Relaxed structures from a DFT study of Ca on Al's site in Al2O3 (R-3c)

They can include metastable forms and reference structures, such as a clean host or a free molecule. Learned potentials proposed many of the starting structures, and made any amorphous part.

A periodic cell (Al31CaO48, charge +1), relaxed in DD-RSH-CAM:
80
Lattice="-4.7595 -8.2436 0 -9.5189 0 0 -4.7595 -2.7479 -8.6638" pbc="T T T"
Al -7.223 -4.118 -8.47
Al -14.261 -8.181 -8.417
Al -9.502 -8.18 -8.448
Al -11.702 -4.064 -8.404
O -8.384 -9.363 -7.674
O -11.044 -2.529 -7.659
O -11.15 -8.366 -7.56
O -15.84 -8.212 -7.592
O -8.742 -6.712 -7.608
O -13.532 -6.612 -7.561
O -10.928 -5.532 -7.59
O -6.112 -5.373 -7.557
O -8.831 -4.249 -7.603
O -6.857 -2.608 -7.637
O -13.441 -9.493 -7.547
Ca -4.912 -2.678 -7.162
O -12.895 -4.065 -6.909
Al -9.472 -2.726 -6.751
Al -11.875 -6.88 -6.716
Al -7.112 -6.809 -6.735
Al -16.545 -9.5 -6.421
Al -9.513 -5.513 -6.27
Al -11.96 -9.609 -6.23
Al -14.266 -5.525 -6.088
O -12.645 -3.137 -5.83
O -15.036 -9.745 -5.406
O -12.653 -8.155 -5.382
O -7.844 -8.166 -5.428
O -15.211 -6.888 -5.37
O -10.432 -6.902 -5.421
O -7.867 -5.635 -5.422
O -10.224 -4.05 -5.411
O -8.103 -2.755 -5.383
O -10.318 -9.739 -5.343
O -12.614 -5.73 -5.302
O -5.533 -4.087 -5.288
Al -9.514 -8.283 -4.615
Al -14.297 -8.277 -4.545
Al -11.831 -4.254 -4.547
Al -7.197 -4.166 -4.549
Al -11.913 -6.935 -4.06
Al -7.151 -6.901 -4.077
Al -9.535 -2.762 -4.103
Al -4.94 -2.79 -4.09
O -8.81 -7.015 -3.273
O -3.845 -4.1 -3.307
O -11.201 -2.866 -3.286
O -4.052 -1.333 -3.35
O -11.006 -8.264 -3.199
O -6.23 -8.271 -3.229
O -13.576 -7.016 -3.204
O -11.17 -5.407 -3.246
O -6.45 -5.419 -3.194
O -8.623 -4.139 -3.233
O -6.496 -2.88 -3.183
O -8.827 -1.279 -3.209
Al -2.454 -1.374 -2.473
Al -9.527 -5.523 -2.422
Al -4.766 -5.49 -2.426
Al -7.191 -1.379 -2.369
Al -9.56 -8.235 -1.961
Al -11.924 -4.107 -1.973
Al -14.302 -8.237 -1.907
Al -7.158 -4.122 -1.898
O -7.918 -8.373 -1.179
O -12.831 -5.457 -1.172
O -10.247 -6.728 -1.129
O -8.088 -5.466 -1.059
O -10.278 -4.239 -1.12
O -5.487 -4.234 -1.09
O -3.093 -2.623 -1.107
O -5.674 -1.391 -1.097
O -12.647 -8.364 -0.996
O -5.498 -6.783 -1.006
O -7.897 -2.595 -0.993
O -10.392 -1.332 -0.962
Al -11.879 -6.795 -0.326
Al -9.586 -2.834 -0.322
Al -7.222 -6.867 -0.245
Al -4.743 -2.763 -0.245

A periodic cell (Al31CaO48, net moment 1 μB), relaxed in DD-RSH-CAM:
80
Lattice="-4.7595 -8.2436 0 -9.5189 0 0 -4.7595 -2.7479 -8.6638" pbc="T T T"
Al -14.251 -8.257 -8.46
Al -9.531 -8.126 -8.491
Al -11.855 -4.183 -8.433
Al -7.176 -4.143 -8.433
O -13.439 -9.585 -7.566
O -8.308 -9.259 -7.643
O -11.138 -8.371 -7.577
O -13.566 -6.86 -7.561
O -8.778 -6.714 -7.589
O -10.951 -5.54 -7.589
O -6.213 -5.494 -7.57
O -13.416 -4.509 -7.634
O -8.826 -4.241 -7.591
O -11.193 -2.631 -7.572
O -6.697 -2.621 -7.625
O -15.968 -8.328 -7.526
Ca -4.714 -2.709 -7.012
Al -11.901 -6.896 -6.735
Al -7.16 -6.817 -6.692
Al -9.517 -2.756 -6.742
Al -9.533 -5.494 -6.256
Al -11.917 -9.633 -6.234
Al -14.26 -5.518 -6.246
Al -16.588 -9.618 -6.141
O -14.968 -9.726 -5.381
O -12.62 -8.137 -5.398
O -7.856 -8.123 -5.38
O -15.202 -6.888 -5.4
O -10.436 -6.874 -5.411
O -12.608 -5.635 -5.401
O -7.873 -5.613 -5.405
O -10.245 -4.01 -5.415
O -8.076 -2.762 -5.399
O -10.307 -9.68 -5.334
O -5.48 -4.096 -5.342
O -12.723 -2.705 -5.319
Al -14.255 -8.238 -4.553
Al -9.528 -8.248 -4.562
Al -11.885 -4.126 -4.566
Al -7.117 -4.131 -4.576
Al -4.752 -2.751 -4.163
Al -11.885 -6.872 -4.094
Al -7.134 -6.883 -4.069
Al -9.497 -2.757 -4.08
O -8.794 -6.986 -3.252
O -11.149 -5.38 -3.259
O -8.581 -4.142 -3.256
O -3.808 -4.113 -3.259
O -6.396 -2.885 -3.256
O -6.201 -8.251 -3.228
O -10.989 -8.228 -3.201
O -13.54 -6.992 -3.238
O -6.402 -5.419 -3.21
O -11.126 -2.858 -3.204
O -8.779 -1.261 -3.233
O -4.041 -1.263 -3.245
Al -9.505 -5.5 -2.43
Al -4.718 -5.487 -2.444
Al -7.128 -1.415 -2.424
Al -2.39 -1.374 -2.408
Al -9.518 -8.261 -1.951
Al -7.122 -4.144 -1.952
Al -14.282 -8.259 -1.922
Al -11.878 -4.105 -1.947
O -7.887 -8.366 -1.132
O -10.234 -6.757 -1.091
O -12.793 -5.481 -1.15
O -8.05 -5.516 -1.095
O -10.235 -4.26 -1.074
O -5.464 -4.226 -1.1
O -7.843 -2.673 -1.136
O -3.103 -2.633 -1.082
O -5.69 -1.378 -1.081
O -12.657 -8.372 -1.03
O -5.441 -6.78 -1.004
O -10.429 -1.367 -1.036
Al -11.859 -6.893 -0.346
Al -7.172 -6.896 -0.236
Al -9.483 -2.788 -0.241
Al -4.75 -2.727 -0.24

A periodic cell (Al31CaO48, charge -1), relaxed in DD-RSH-CAM:
80
Lattice="-4.7595 -8.2436 0 -9.5189 0 0 -4.7595 -2.7479 -8.6638" pbc="T T T"
Al -14.276 -8.245 -8.417
Al -9.507 -8.193 -8.442
Al -11.855 -4.158 -8.442
Al -7.187 -4.14 -8.442
O -13.429 -9.586 -7.566
O -8.427 -9.358 -7.636
O -11.157 -8.37 -7.575
O -15.861 -8.307 -7.566
O -13.539 -6.84 -7.566
O -8.771 -6.718 -7.592
O -10.948 -5.532 -7.592
O -6.205 -5.48 -7.575
O -13.403 -4.511 -7.636
O -8.83 -4.238 -7.592
O -11.187 -2.636 -7.575
O -6.718 -2.621 -7.636
Ca -4.757 -2.751 -6.991
Al -11.896 -6.887 -6.74
Al -7.123 -6.863 -6.74
Al -9.531 -2.741 -6.74
Al -9.517 -5.497 -6.263
Al -16.647 -9.59 -6.244
Al -11.926 -9.626 -6.244
Al -14.256 -5.52 -6.245
O -14.998 -9.729 -5.398
O -12.631 -8.131 -5.398
O -7.86 -8.11 -5.397
O -15.199 -6.878 -5.398
O -10.438 -6.871 -5.415
O -12.607 -5.628 -5.397
O -7.866 -5.61 -5.415
O -10.247 -4.014 -5.415
O -8.083 -2.757 -5.397
O -10.33 -9.682 -5.321
O -5.487 -4.111 -5.321
O -12.733 -2.701 -5.321
Al -14.276 -8.245 -4.567
Al -9.53 -8.248 -4.569
Al -11.892 -4.111 -4.569
Al -7.128 -4.134 -4.569
Al -4.757 -2.749 -4.167
Al -11.896 -6.865 -4.091
Al -7.142 -6.874 -4.091
Al -9.511 -2.752 -4.091
O -8.802 -6.977 -3.258
O -11.156 -5.373 -3.258
O -8.591 -4.139 -3.259
O -3.817 -4.11 -3.251
O -6.405 -2.882 -3.251
O -4.049 -1.253 -3.251
O -10.996 -8.223 -3.209
O -6.21 -8.246 -3.24
O -13.55 -6.985 -3.24
O -6.416 -5.413 -3.209
O -11.137 -2.851 -3.208
O -8.79 -1.257 -3.241
Al -9.517 -5.497 -2.407
Al -4.734 -5.485 -2.418
Al -7.138 -1.401 -2.418
Al -2.398 -1.362 -2.418
Al -14.276 -8.245 -1.92
Al -9.539 -8.244 -1.946
Al -11.884 -4.104 -1.946
Al -7.127 -4.143 -1.946
O -7.9 -8.362 -1.14
O -10.251 -6.752 -1.09
O -12.804 -5.465 -1.141
O -8.065 -5.506 -1.09
O -10.235 -4.237 -1.09
O -5.474 -4.24 -1.086
O -7.846 -2.667 -1.142
O -3.109 -2.628 -1.086
O -5.688 -1.383 -1.086
O -12.643 -8.361 -1.043
O -5.475 -6.776 -1.043
O -10.432 -1.358 -1.042
Al -7.185 -6.887 -0.242
Al -11.886 -6.822 -0.241
Al -9.478 -2.783 -0.241
Al -4.757 -2.75 -0.239

A periodic cell (Al31CaO48, net moment 1 μB), relaxed in DD-RSH-CAM:
80
Lattice="-4.7595 -8.2436 0 -9.5189 0 0 -4.7595 -2.7479 -8.6638" pbc="T T T"
Al -14.282 -8.215 -8.476
Al -7.232 -4.187 -8.489
Al -9.479 -8.187 -8.435
Al -11.855 -4.155 -8.435
O -8.418 -9.376 -7.633
O -11.157 -8.383 -7.579
O -15.827 -8.325 -7.568
O -13.535 -6.857 -7.574
O -8.758 -6.725 -7.591
O -10.945 -5.536 -7.593
O -6.213 -5.465 -7.58
O -13.407 -4.504 -7.623
O -8.831 -4.256 -7.588
O -11.17 -2.647 -7.566
O -6.879 -2.556 -7.642
O -13.367 -9.673 -7.509
Ca -4.827 -2.744 -7.027
Al -11.892 -6.878 -6.746
Al -7.107 -6.869 -6.735
Al -9.556 -2.813 -6.684
Al -9.508 -5.525 -6.259
Al -16.65 -9.606 -6.245
Al -14.253 -5.512 -6.234
Al -11.927 -9.575 -6.141
O -14.989 -9.74 -5.4
O -12.644 -8.117 -5.384
O -7.851 -8.115 -5.403
O -15.196 -6.874 -5.401
O -10.441 -6.882 -5.418
O -12.605 -5.629 -5.399
O -7.864 -5.615 -5.409
O -10.24 -4.031 -5.405
O -8.076 -2.756 -5.373
O -10.327 -9.679 -5.321
O -5.498 -4.099 -5.333
O -12.751 -2.714 -5.344
Al -14.289 -8.24 -4.559
Al -9.518 -8.243 -4.568
Al -11.898 -4.112 -4.579
Al -7.128 -4.141 -4.561
Al -4.756 -2.751 -4.17
Al -11.898 -6.859 -4.084
Al -7.14 -6.869 -4.096
Al -9.505 -2.748 -4.064
O -8.798 -6.974 -3.26
O -11.157 -5.37 -3.258
O -8.585 -4.137 -3.252
O -3.813 -4.109 -3.259
O -4.048 -1.249 -3.262
O -10.993 -8.218 -3.206
O -6.205 -8.242 -3.242
O -13.55 -6.982 -3.235
O -6.412 -5.415 -3.201
O -6.401 -2.879 -3.247
O -11.138 -2.843 -3.208
O -8.788 -1.255 -3.226
Al -9.518 -5.494 -2.435
Al -4.721 -5.476 -2.426
Al -7.128 -1.396 -2.409
Al -2.406 -1.354 -2.447
Al -11.883 -4.104 -1.952
Al -7.12 -4.124 -1.952
Al -14.257 -8.25 -1.925
Al -9.54 -8.245 -1.95
O -7.89 -8.347 -1.155
O -10.228 -6.746 -1.078
O -12.795 -5.465 -1.136
O -8.064 -5.5 -1.091
O -5.474 -4.252 -1.084
O -10.231 -4.223 -1.097
O -7.846 -2.662 -1.134
O -3.123 -2.627 -1.1
O -5.683 -1.383 -1.085
O -12.633 -8.361 -1.037
O -5.45 -6.788 -1.035
O -10.44 -1.329 -1.001
Al -7.12 -6.835 -0.355
Al -11.875 -6.831 -0.24
Al -9.476 -2.771 -0.236
Al -4.776 -2.76 -0.242

A periodic cell (Al31CaO48, charge +1, net moment 2 μB), relaxed in DD-RSH-CAM:
80
Lattice="-4.7595 -8.2436 0 -9.5189 0 0 -4.7595 -2.7479 -8.6638" pbc="T T T"
Al -14.294 -8.232 -8.507
Al -11.779 -4.164 -8.489
Al -7.247 -4.179 -8.482
Al -9.487 -8.189 -8.426
O -8.422 -9.386 -7.625
O -11.163 -8.367 -7.571
O -15.806 -8.313 -7.559
O -8.758 -6.721 -7.592
O -10.934 -5.527 -7.594
O -6.202 -5.457 -7.579
O -13.378 -4.645 -7.633
O -8.831 -4.245 -7.589
O -11.178 -2.656 -7.576
O -6.857 -2.552 -7.645
O -13.371 -9.645 -7.521
O -13.501 -6.741 -7.527
Ca -4.794 -2.784 -7.028
Al -11.83 -6.863 -6.7
Al -7.123 -6.868 -6.738
Al -9.555 -2.799 -6.687
Al -9.494 -5.506 -6.254
Al -16.65 -9.602 -6.238
Al -11.923 -9.567 -6.147
Al -14.297 -5.547 -6.137
O -14.994 -9.739 -5.402
O -12.651 -8.105 -5.393
O -7.854 -8.114 -5.406
O -15.206 -6.895 -5.384
O -10.434 -6.869 -5.41
O -12.61 -5.621 -5.385
O -7.856 -5.612 -5.414
O -10.238 -4.025 -5.405
O -12.754 -2.728 -5.36
O -8.075 -2.75 -5.384
O -10.317 -9.689 -5.344
O -5.5 -4.101 -5.336
Al -9.517 -8.248 -4.577
Al -11.894 -4.11 -4.573
Al -7.138 -4.134 -4.561
Al -14.291 -8.256 -4.546
Al -4.756 -2.751 -4.165
Al -11.904 -6.856 -4.064
Al -7.146 -6.874 -4.088
Al -9.512 -2.749 -4.075
O -8.801 -6.976 -3.26
O -11.163 -5.368 -3.254
O -8.589 -4.134 -3.255
O -3.821 -4.105 -3.253
O -6.402 -2.881 -3.256
O -4.052 -1.253 -3.27
O -11.001 -8.223 -3.21
O -6.208 -8.244 -3.233
O -13.553 -6.983 -3.224
O -6.42 -5.416 -3.198
O -11.14 -2.842 -3.205
O -8.794 -1.254 -3.23
Al -9.522 -5.497 -2.458
Al -2.417 -1.351 -2.454
Al -4.733 -5.473 -2.418
Al -7.134 -1.404 -2.438
Al -9.537 -8.244 -1.959
Al -11.903 -4.112 -1.96
Al -7.118 -4.124 -1.956
Al -14.262 -8.234 -1.93
O -7.894 -8.348 -1.149
O -10.24 -6.75 -1.083
O -12.803 -5.47 -1.129
O -8.08 -5.481 -1.073
O -5.478 -4.25 -1.081
O -10.24 -4.231 -1.098
O -7.858 -2.659 -1.144
O -3.111 -2.625 -1.099
O -5.672 -1.395 -1.101
O -12.65 -8.382 -1.003
O -5.456 -6.784 -1.027
O -10.436 -1.307 -0.99
Al -7.131 -6.828 -0.352
Al -9.545 -2.754 -0.343
Al -11.887 -6.835 -0.241
Al -4.755 -2.775 -0.246

A periodic cell (Al31CaO48, charge +1, net moment 2 μB), relaxed in HSE06:
80
Lattice="-4.7595 -8.2436 0 -9.5189 0 0 -4.7595 -2.7479 -8.6638" pbc="T T T"
Al -14.292 -8.232 -8.522
Al -11.793 -4.162 -8.478
Al -7.24 -4.17 -8.474
Al -9.49 -8.188 -8.426
O -8.424 -9.378 -7.615
O -11.165 -8.365 -7.577
O -15.802 -8.315 -7.558
O -8.754 -6.72 -7.592
O -10.938 -5.532 -7.593
O -6.201 -5.458 -7.58
O -13.375 -4.638 -7.623
O -8.832 -4.238 -7.587
O -11.181 -2.655 -7.574
O -6.848 -2.557 -7.637
O -13.395 -9.623 -7.512
O -13.511 -6.766 -7.518
Ca -4.794 -2.79 -7.047
Al -11.828 -6.868 -6.699
Al -7.119 -6.866 -6.736
Al -9.559 -2.797 -6.687
Al -9.493 -5.506 -6.252
Al -16.658 -9.61 -6.233
Al -11.919 -9.577 -6.158
Al -14.292 -5.537 -6.144
O -14.999 -9.737 -5.401
O -10.311 -9.692 -5.355
O -12.651 -8.109 -5.396
O -7.852 -8.116 -5.404
O -15.203 -6.892 -5.385
O -10.429 -6.871 -5.408
O -12.609 -5.623 -5.384
O -7.855 -5.61 -5.412
O -10.241 -4.029 -5.402
O -12.757 -2.734 -5.365
O -8.076 -2.75 -5.386
O -5.5 -4.096 -5.343
Al -9.515 -8.252 -4.58
Al -11.894 -4.112 -4.572
Al -7.137 -4.132 -4.563
Al -14.291 -8.255 -4.548
Al -4.757 -2.752 -4.173
Al -11.902 -6.857 -4.065
Al -7.144 -6.873 -4.087
Al -9.512 -2.751 -4.073
O -8.799 -6.978 -3.26
O -11.162 -5.369 -3.254
O -8.59 -4.133 -3.254
O -3.824 -4.105 -3.255
O -6.4 -2.877 -3.257
O -4.052 -1.259 -3.271
O -11.002 -8.225 -3.214
O -6.21 -8.243 -3.234
O -13.549 -6.983 -3.224
O -6.417 -5.417 -3.2
O -11.139 -2.838 -3.205
O -8.793 -1.257 -3.23
Al -9.52 -5.499 -2.461
Al -2.417 -1.351 -2.45
Al -4.733 -5.474 -2.417
Al -7.133 -1.404 -2.436
Al -9.54 -8.246 -1.959
Al -11.903 -4.109 -1.958
Al -7.118 -4.125 -1.956
Al -14.261 -8.234 -1.931
O -7.896 -8.341 -1.144
O -10.242 -6.754 -1.089
O -12.797 -5.471 -1.125
O -8.075 -5.482 -1.075
O -10.24 -4.228 -1.099
O -5.48 -4.247 -1.084
O -7.864 -2.662 -1.139
O -3.111 -2.626 -1.099
O -5.672 -1.392 -1.1
O -12.652 -8.38 -1.004
O -5.451 -6.783 -1.027
O -10.435 -1.301 -0.988
Al -7.125 -6.833 -0.346
Al -9.545 -2.747 -0.335
Al -11.887 -6.838 -0.241
Al -4.756 -2.77 -0.249
